Relaxed structures: YZnPS

One point defect at a time was put into a sheet of YZnPS: Zn vacancy; P-on-S antisite. The perfect cell has 32 atoms. Its lattice was held, and the atoms relaxed.

A sheet of YZnPS, relaxed in GAM (VASP):
32
Lattice="-8.0906 0 0 4.0453 -7.0067 0 0 0 22.5524" pbc="T T F"
S -2.023 -5.839 6.538
S 2.023 -5.839 6.538
S -4.045 -2.336 6.538
S 0 -2.336 6.538
Y -2.023 -3.503 7.715
Y 2.023 -3.503 7.715
Y -4.045 0 7.715
Y 0 0 7.715
P -4.045 -4.671 9.661
P 0 -4.671 9.661
P -6.068 -1.168 9.661
P -2.023 -1.168 9.661
Zn -2.023 -5.839 10.409
Zn 2.023 -5.839 10.409
Zn -4.045 -2.336 10.409
Zn 0 -2.336 10.409
Zn -4.045 -4.671 12.144
Zn 0 -4.671 12.144
Zn -6.068 -1.168 12.144
Zn -2.023 -1.168 12.144
P -2.023 -5.839 12.891
P 2.023 -5.839 12.891
P -4.045 -2.336 12.891
P 0 -2.336 12.891
Y -2.023 -3.503 14.838
Y 2.023 -3.503 14.838
Y -4.045 0 14.838
Y 0 0 14.838
S -4.045 -4.671 16.015
S 0 -4.671 16.015
S -6.068 -1.168 16.015
S -2.023 -1.168 16.015

A sheet of YZnPS, relaxed in r2SCAN+D3(BJ) (our DFT code):
32
Lattice="-8.0068 0 0 4.0034 -6.9341 0 0 0 22.5524" pbc="T T F"
S -2.002 -5.778 6.535
S 2.002 -5.778 6.535
S -4.003 -2.311 6.535
S 0 -2.311 6.535
Y -2.002 -3.467 7.756
Y 2.002 -3.467 7.756
Y -4.003 0 7.756
Y 0 0 7.756
P -4.003 -4.623 9.676
P 0 -4.623 9.676
P -6.005 -1.156 9.676
P -2.002 -1.156 9.676
Zn -2.002 -5.778 10.377
Zn 2.002 -5.778 10.377
Zn -4.003 -2.311 10.377
Zn 0 -2.311 10.377
Zn -4.003 -4.623 12.175
Zn 0 -4.623 12.175
Zn -6.005 -1.156 12.175
Zn -2.002 -1.156 12.175
P -2.002 -5.778 12.876
P 2.002 -5.778 12.876
P -4.003 -2.311 12.876
P 0 -2.311 12.876
Y -2.002 -3.467 14.796
Y 2.002 -3.467 14.796
Y -4.003 0 14.796
Y 0 0 14.796
S -4.003 -4.623 16.017
S 0 -4.623 16.017
S -6.005 -1.156 16.017
S -2.002 -1.156 16.017

A neutral Zn vacancy in a sheet of YZnPS, 32-atom cell, relaxed in r2SCAN (our DFT code):
31
Lattice="-8.044 0 0 4.022 -6.9663 0 0 0 22.5524" pbc="T T F"
S -2.011 -5.805 6.589
S 2.011 -5.79 6.568
S -4.035 -2.33 6.568
S 0.013 -2.33 6.568
Y -2.011 -3.468 7.793
Y 2.011 -3.483 7.825
Y -4.009 -0.008 7.793
Y -0.013 -0.008 7.793
P -2.011 -1.161 9.635
P -4.035 -4.637 9.717
P 0.013 -4.637 9.717
P -6.033 -1.176 9.717
Zn 2.011 -5.903 10.448
Zn -2.011 -5.805 10.357
Zn -3.937 -2.273 10.448
Zn -0.085 -2.273 10.448
Zn -4.079 -4.611 12.242
Zn 0.057 -4.611 12.242
Zn -6.033 -1.226 12.242
P -2.011 -5.805 12.811
P 2.011 -5.844 12.843
P -3.989 -2.303 12.843
P -0.033 -2.303 12.843
Y 2.011 -3.483 14.68
Y -2.011 -3.448 14.722
Y -3.991 -0.018 14.722
Y -0.031 -0.018 14.722
S -4.02 -4.645 15.922
S -0.002 -4.645 15.922
S -6.033 -1.159 15.922
S -2.011 -1.161 16.005

A neutral Zn vacancy in a sheet of YZnPS, 32-atom cell, relaxed in PBEsol (our DFT code):
31
Lattice="-7.964 0 0 3.982 -6.897 0 0 0 22.5524" pbc="T T F"
S -1.991 -5.748 6.642
S 1.991 -5.734 6.622
S -3.994 -2.306 6.622
S 0.012 -2.306 6.622
Y -1.991 -3.435 7.854
Y 1.991 -3.449 7.88
Y -3.97 -0.007 7.854
Y -0.012 -0.007 7.854
P -1.991 -1.15 9.646
P -3.995 -4.59 9.728
P 0.013 -4.59 9.728
P -5.973 -1.165 9.728
Zn 1.991 -5.834 10.441
Zn -1.991 -5.748 10.37
Zn -3.907 -2.256 10.441
Zn -0.075 -2.256 10.441
Zn -4.042 -4.563 12.25
Zn 0.06 -4.563 12.25
Zn -5.973 -1.219 12.25
P 1.991 -5.821 12.823
P -1.991 -5.748 12.808
P -3.919 -2.263 12.823
P -0.063 -2.263 12.823
Y 1.991 -3.449 14.609
Y -1.991 -3.417 14.668
Y -3.955 -0.016 14.668
Y -0.027 -0.016 14.668
S -3.987 -4.595 15.868
S 0.005 -4.595 15.868
S -5.973 -1.155 15.868
S -1.991 -1.15 15.951

A neutral Zn vacancy in a sheet of YZnPS, 32-atom cell, relaxed in GAM (VASP):
31
Lattice="-8.0906 0 0 4.0453 -7.0067 0 0 0 22.5524" pbc="T T F"
S 2.023 -5.818 6.527
S -4.064 -2.346 6.527
S 0.018 -2.346 6.527
S -2.023 -5.839 6.56
Y -2.023 -3.479 7.708
Y -4.024 -0.012 7.708
Y -0.021 -0.012 7.708
Y 2.023 -3.503 7.753
P -2.023 -1.168 9.6
P -4.056 -4.665 9.684
P 0.01 -4.665 9.684
P -6.068 -1.18 9.684
Zn -2.023 -5.839 10.373
Zn 2.023 -5.959 10.505
Zn -3.941 -2.275 10.505
Zn -0.104 -2.275 10.505
Zn -4.087 -4.647 12.15
Zn 0.042 -4.647 12.15
Zn -6.068 -1.216 12.15
P -2.023 -5.839 12.843
P 2.023 -5.824 12.892
P -4.058 -2.343 12.892
P 0.013 -2.343 12.892
Y -2.023 -3.481 14.806
Y 2.023 -3.503 14.776
Y -4.026 -0.011 14.806
Y -0.019 -0.011 14.806
S -4.037 -4.676 15.974
S -0.008 -4.676 15.974
S -6.068 -1.158 15.974
S -2.023 -1.168 16.026

A neutral Zn vacancy in a sheet of YZnPS, 32-atom cell, relaxed in r2SCAN+D3(BJ) (our DFT code):
31
Lattice="-8.0068 0 0 4.0034 -6.9341 0 0 0 22.5524" pbc="T T F"
S -2.002 -5.778 6.595
S 2.002 -5.764 6.575
S -4.016 -2.318 6.575
S 0.012 -2.318 6.575
Y -2.002 -3.453 7.809
Y 2.002 -3.467 7.837
Y -3.991 -0.007 7.809
Y -0.013 -0.007 7.809
P -2.002 -1.156 9.647
P -4.016 -4.615 9.722
P 0.013 -4.615 9.722
P -6.005 -1.17 9.722
Zn -2.002 -5.778 10.365
Zn 2.002 -5.873 10.45
Zn -3.921 -2.264 10.45
Zn -0.082 -2.264 10.45
Zn -4.059 -4.591 12.235
Zn 0.055 -4.591 12.235
Zn -6.005 -1.22 12.235
P -2.002 -5.778 12.81
P 2.002 -5.825 12.835
P -3.963 -2.288 12.835
P -0.041 -2.288 12.835
Y 2.002 -3.467 14.664
Y -2.002 -3.433 14.709
Y -3.974 -0.017 14.709
Y -0.03 -0.017 14.709
S -4.003 -4.623 15.916
S 0 -4.623 15.916
S -6.005 -1.156 15.916
S -2.002 -1.156 15.999

A neutral P-on-S antisite in a sheet of YZnPS, 32-atom cell, spin-polarized, relaxed in r2SCAN (our DFT code):
32
Lattice="-8.044 0 0 4.022 -6.9663 0 0 0 22.5524" pbc="T T F"
S -2.011 -5.805 6.532
S 2.011 -5.805 6.523
S -4.022 -2.322 6.523
S 0 -2.322 6.523
Y -2.011 -3.479 7.74
Y 2.011 -3.483 7.737
Y -4.019 -0.002 7.74
Y -0.003 -0.002 7.74
P -4.025 -4.642 9.669
P 0.003 -4.642 9.669
P -6.033 -1.165 9.669
P -2.011 -1.161 9.67
Zn -2.011 -5.805 10.344
Zn 2.011 -5.809 10.376
Zn -4.019 -2.32 10.376
Zn -0.003 -2.32 10.376
Zn -4.029 -4.64 12.18
Zn 0.007 -4.64 12.18
Zn -6.033 -1.17 12.18
Zn -2.011 -1.161 12.196
P -2.011 -5.805 12.852
P 2.011 -5.806 12.884
P -4.021 -2.322 12.884
P -0.001 -2.322 12.884
Y -3.974 -6.939 14.791
Y -0.048 -6.939 14.791
Y -2.011 -3.539 14.791
Y 2.011 -3.483 14.852
S -4.018 -4.647 16.047
S -0.004 -4.647 16.047
S -6.033 -1.156 16.047
P -2.011 -1.161 16.022

A neutral P-on-S antisite in a sheet of YZnPS, 32-atom cell, spin-polarized, relaxed in PBEsol (our DFT code):
32
Lattice="-7.964 0 0 3.982 -6.897 0 0 0 22.5524" pbc="T T F"
S -1.991 -5.748 6.573
S 1.991 -5.746 6.566
S -3.983 -2.3 6.566
S 0.001 -2.3 6.566
Y -1.991 -3.445 7.789
Y 1.991 -3.449 7.787
Y -3.979 -0.002 7.789
Y -0.003 -0.002 7.789
P -3.983 -4.597 9.667
P 0.001 -4.597 9.667
P -5.973 -1.151 9.667
P -1.991 -1.15 9.671
Zn 1.991 -5.751 10.386
Zn -1.991 -5.748 10.37
Zn -3.979 -2.297 10.386
Zn -0.003 -2.297 10.386
Zn -3.988 -4.595 12.172
Zn 0.006 -4.595 12.172
Zn -5.973 -1.157 12.172
Zn -1.991 -1.15 12.214
P -1.991 -5.748 12.854
P 1.991 -5.744 12.864
P -3.985 -2.301 12.864
P 0.003 -2.301 12.864
Y -3.968 -6.889 14.753
Y -0.014 -6.889 14.753
Y -1.991 -3.465 14.753
Y 1.991 -3.449 14.804
S -3.983 -4.597 15.988
S 0.001 -4.597 15.988
S -5.973 -1.151 15.988
P -1.991 -1.15 16.012

A neutral P-on-S antisite in a sheet of YZnPS, 32-atom cell, spin-polarized, relaxed in GAM (VASP):
32
Lattice="-8.0906 0 0 4.0453 -7.0067 0 0 0 22.5524" pbc="T T F"
S -2.023 -5.839 6.537
S 2.023 -5.838 6.528
S -4.046 -2.336 6.528
S 0 -2.336 6.528
Y -2.023 -3.499 7.708
Y 2.023 -3.503 7.705
Y -4.042 -0.002 7.708
Y -0.004 -0.002 7.708
P -4.048 -4.67 9.655
P 0.003 -4.67 9.655
P -6.068 -1.171 9.655
P -2.023 -1.168 9.654
Zn -2.023 -5.839 10.384
Zn 2.023 -5.844 10.408
Zn -4.04 -2.333 10.408
Zn -0.005 -2.333 10.408
Zn -4.052 -4.667 12.146
Zn 0.007 -4.667 12.146
Zn -6.068 -1.176 12.146
Zn -2.023 -1.168 12.175
P -2.023 -5.839 12.86
P 2.023 -5.837 12.886
P -4.047 -2.337 12.886
P 0.002 -2.337 12.886
Y -4.009 -6.986 14.834
Y -0.037 -6.986 14.834
Y -2.023 -3.546 14.834
Y 2.023 -3.503 14.892
S -4.046 -4.671 16.045
S 0 -4.671 16.045
S -6.068 -1.168 16.045
P -2.023 -1.168 15.998

A neutral P-on-S antisite in a sheet of YZnPS, 32-atom cell, spin-polarized, relaxed in r2SCAN+D3(BJ) (our DFT code):
32
Lattice="-8.0068 0 0 4.0034 -6.9341 0 0 0 22.5524" pbc="T T F"
S -2.002 -5.778 6.539
S 2.002 -5.779 6.531
S -4.003 -2.311 6.531
S 0 -2.311 6.531
Y -2.002 -3.463 7.756
Y 2.002 -3.467 7.752
Y -4 -0.002 7.756
Y -0.003 -0.002 7.756
P -4.007 -4.621 9.674
P 0.004 -4.621 9.674
P -6.005 -1.16 9.674
P -2.002 -1.156 9.676
Zn -2.002 -5.778 10.349
Zn 2.002 -5.783 10.383
Zn -4 -2.309 10.383
Zn -0.004 -2.309 10.383
Zn -4.011 -4.619 12.172
Zn 0.007 -4.619 12.172
Zn -6.005 -1.164 12.172
Zn -2.002 -1.156 12.195
P -2.002 -5.778 12.844
P 2.002 -5.779 12.879
P -4.003 -2.311 12.879
P 0 -2.311 12.879
Y -3.955 -6.906 14.776
Y -0.048 -6.906 14.776
Y -2.002 -3.523 14.776
Y 2.002 -3.467 14.839
S -3.998 -4.626 16.041
S -0.005 -4.626 16.041
P -2.002 -1.156 16.013
S -6.005 -1.15 16.041
